Relaxed structures: SiP

The crystal structure of SiP was changed from Cmc21 to C2/m or wurtzite. The composition was held, and the atoms and the lattice relaxed within each structure's symmetry.

SiP (Cmc21), relaxed in r2SCAN+D3(BJ) (VASP):
{"group": "Cmc2_1", "cell": {"a": 3.511, "b": 20.44, "c": 13.681}, "sites": [["P", "4a", 0, 0.0006, 0.3591], ["P", "4a", 0, 0.1138, 0.6486], ["P", "4a", 0, 0.2313, 0.0984], ["P", "4a", 0, 0.3106, 0.3567], ["P", "4a", 0, 0.3443, 0.809], ["P", "4a", 0, 0.4589, 0.6011], ["Si", "4a", 0, 0.0599, 0], ["Si", "4a", 0, 0.1708, 0.9578], ["Si", "4a", 0, 0.202, 0.386], ["Si", "4a", 0, 0.2049, 0.5564], ["Si", "4a", 0, 0.4326, 0.0716], ["Si", "4a", 0, 0.4356, 0.901]]}

SiP (Cmc21), relaxed in rev-vdW-DF2 (VASP):
{"group": "Cmc2_1", "cell": {"a": 3.532, "b": 20.575, "c": 13.514}, "sites": [["P", "4a", 0, 0.0004, 0.3558], ["P", "4a", 0, 0.1137, 0.6535], ["P", "4a", 0, 0.2312, 0.1016], ["P", "4a", 0, 0.3108, 0.3533], ["P", "4a", 0, 0.3442, 0.8042], ["P", "4a", 0, 0.4588, 0.6045], ["Si", "4a", 0, 0.0599, 0.0002], ["Si", "4a", 0, 0.1708, 0.9575], ["Si", "4a", 0, 0.202, 0.3842], ["Si", "4a", 0, 0.2046, 0.5578], ["Si", "4a", 0, 0.4326, 0.0734], ["Si", "4a", 0, 0.4353, 0.8996]]}

SiP (C2/m), relaxed in r2SCAN+D3(BJ) (VASP):
{"group": "C2/m", "cell": {"a": 15.701, "b": 3.514, "c": 9.278, "beta": 107.24}, "sites": [["P", "4i", 0.0424, 0, 0.3235], ["P", "4i", 0.1504, 0.5, 0.0538], ["P", "4i", 0.1651, 0.5, 0.672], ["Si", "4i", 0.0688, 0, 0.0939], ["Si", "4i", 0.132, 0.5, 0.4188], ["Si", "4i", 0.2408, 0.5, 0.2935]]}

SiP (C2/m), relaxed in rev-vdW-DF2 (VASP):
{"group": "C2/m", "cell": {"a": 15.475, "b": 3.539, "c": 9.2, "beta": 105.58}, "sites": [["P", "4i", 0.0398, 0, 0.3269], ["P", "4i", 0.1532, 0.5, 0.0501], ["P", "4i", 0.1611, 0.5, 0.6772], ["Si", "4i", 0.0691, 0, 0.0935], ["Si", "4i", 0.1312, 0.5, 0.4212], ["Si", "4i", 0.2427, 0.5, 0.2914]]}

SiP (P63mc), unstable to distortion according to a learned potential, relaxed in r2SCAN+D3(BJ) (VASP):
{"group": "P6_3mc", "cell": {"a": 4.038, "c": 5.004}, "sites": [["P", "2b", "1/3", "2/3", 0.4199], ["Si", "2b", "1/3", "2/3", 0.9561]]}

SiP (P63mc), unstable to distortion according to a learned potential, relaxed in rev-vdW-DF2 (VASP):
{"group": "P6_3mc", "cell": {"a": 4.075, "c": 5.068}, "sites": [["P", "2b", "1/3", "2/3", 0.4186], ["Si", "2b", "1/3", "2/3", 0.9574]]}
